Ti3CN2 (P-62m)

Ti3CN2 was derived from W3CN2 (P-62m; itself made from WN by substitution) by replacing W by Ti.

The geometry is from PBEsol (420 eV cutoff) under symmetry constraints. Values from the machine-learned potential MACE-MPA-0 follow a separate relaxation.

Computing times, on virtual CPUs of a shared Intel Xeon (Granite Rapids) server
Method | k-points | One run
PBEsol | 8×8×12 | 62 s on 1 CPU
r2SCAN | 8×8×12 | 2.7 min on 1 CPU
MACE-MPA-0 | n/a | under 1 s on 1 CPU
One run is the wall time to compute the 6-atom cell from scratch, at fixed geometry with those k-points, plus any analysis of its bands, orbitals and charges, which differs between methods.

The formation energy's elemental references include diamond-cubic C. The plasma energy is the unscreened one, from the bands' slopes on the Fermi surface, which was sampled on a fine grid of its own, and not on the k-mesh. It is not the plasmon's energy, which is shifted by transitions between bands. Among metals that have been measured, Drude fits to optical data mostly come within 10% of such values for simple and noble metals. They are up to about 40% lower for transition metals and their compounds, and lower still for strongly correlated ones. The mean over directions is a root mean square. The spins were started parallel, and another order may lie lower.

The crystal is hexagonal (P-62m). Its primitive cell in POSCAR format:
Ti3CN2
1.0
5.0591 0 0
-2.5295 4.3813 0
0 0 2.6644
C N Ti
1 2 3
Direct
0 0 0
0.3333 0.6667 0
0.6667 0.3333 0
0 0.3375 0.5
0.6625 0.6625 0.5
0.3375 0 0.5

At 0 K, PBEsol finds no imaginary vibration at the zone centre, though r2SCAN in a DFT program finds it unstable, with imaginary vibration at the zone centre (down to 181i cm⁻¹).

Property | PBEsol | MACE-MPA-0
Formation energy (eV/atom) | −1.120 | −1.092
Spin moment per atom (μB) | 0.07 | n/a
Volume per atom (Å³) | 9.84 | 10.07
Drude plasma energy (mean over directions), in eV | 4.03 | n/a

It has no band gap in PBEsol, and the states at the Fermi level are mainly Ti d. The hybrid HSE06 in a DFT program has no result, as its electronic state failed the program's own checks.

A sample of this composition has been made, with a cell that fits Fm-3m (Kickinger, 2018).